Relaxed structures: TiMoC

Films of TiMoC with (11-20) faces were cut to different thicknesses. Each has the bulk's composition, and bare surfaces. The in-plane lattice was held at the bulk's, and all atoms relaxed.

The (11-20) surface of TiMoC (P3m1), 4.5 Å film, relaxed in PBE (Quantum ESPRESSO):
9
Lattice="4.8191 0 0 0 5.2177 0 0 0 16.0148" pbc="T T F"
C 0.037 2.608 6.509
Ti 3.607 1.001 6.575
Mo 1.239 4.196 6.798
C 4.721 0.075 8.007
Mo 1.201 1.702 8.007
Ti 3.587 3.484 8.007
Mo 1.239 4.196 9.217
Ti 3.607 1.001 9.44
C 0.037 2.608 9.505
